PtCuGa4 (P4/mmm)

The starting structure is a calculated one from the Alexandria database (agm005835205).

Our DFT code relaxed the cell in r2SCAN, with our DFT code's soft PAW datasets, plane waves to 500 eV, Gaussian smearing of 0.1 eV. A copy was also relaxed with PBEsol (our DFT code) and the machine-learned potential SevenNet-l3i5.

Computing times, on virtual CPUs of a shared Intel Xeon server
Method | k-points | One run
r2SCAN (our DFT code) | 9×9×6 | 1.8 min on 1 CPU
r2SCAN (GPAW) | 9×9×6 | not given
PBEsol (our DFT code) | 9×9×6 | 1.7 min on 1 CPU
r2SCAN+SOC (our DFT code) | 9×9×6 | 4 min on 1 CPU
HSE06 (our DFT code) | 9×9×6 | 1.7 min on 6 CPUs
HISS+SOC (our DFT code) | 9×9×6 | 6.7 min on 16 CPUs
SevenNet-l3i5 | n/a | 1 s on 1 CPU
One run is the wall time to compute the 6-atom cell from scratch, at fixed geometry with those k-points, plus any analysis of its bands, orbitals and charges, which differs between methods.

The density of states is a broadened average over interpolated bands, and can be 20% or more from the value at the Fermi level itself.

Property | r2SCAN | PBEsol | SevenNet-l3i5
Formation energy (eV/atom) | −0.369 | −0.350 | −0.342
Volume per atom (Å³) | 16.61 | 16.50 | 17.38
Bulk modulus (GPa) | n/a | 109 | 77
Density of states at E_F (states/eV per atom) | 0.31 | 0.32 | n/a
Highest phonon at Γ (cm⁻¹) | n/a | 218 | 166

It has no band gap in r2SCAN. It has none in HSE06 or HISS+SOC either.

At 0 K, PBEsol finds no imaginary vibration at the zone centre.

The crystal is tetragonal (P4/mmm). Its primitive cell in POSCAR format:
PtCuGa4
1.0
4.1271 0 0
0 4.1271 0
0 0 5.8526
Cu Ga Pt
1 4 1
Direct
0.5 0.5 0.5
0 0.5 0.2611
0 0.5 0.7389
0.5 0 0.2611
0.5 0 0.7389
0 0 0